Relaxed structures: ScAlN2

In ScAlN2, every Sc atom was replaced by B, Ga or In. Each began in the structure of ScAlN2, and the atoms and the lattice relaxed within its symmetry.

BAlN2 (R-3m), unstable to distortion according to a learned potential, relaxed in PBEsol (VASP):
{"group": "R-3m", "cell": {"a": 2.676, "c": 13.121}, "sites": [["Al", "3b", 0, 0, 0.5], ["B", "3a", 0, 0, 0], ["N", "6c", 0, 0, 0.2591]]}

GaAlN2 (R-3m), held on the lattice of ScAlN2, relaxed in PBEsol (VASP):
{"group": "R-3m", "cell": {"a": 3.033, "c": 14.696}, "sites": [["Al", "3b", 0, 0, 0.5], ["Ga", "3a", 0, 0, 0], ["N", "6c", 0, 0, 0.2465]]}

GaAlN2 (R-3m), held on the lattice of ScAlN2, relaxed in LDA (CP2K):
{"group": "R-3m", "cell": {"a": 3.005, "c": 14.549}, "sites": [["Al", "3b", 0, 0, 0.5], ["Ga", "3a", 0, 0, 0], ["N", "6c", 0, 0, 0.2464]]}
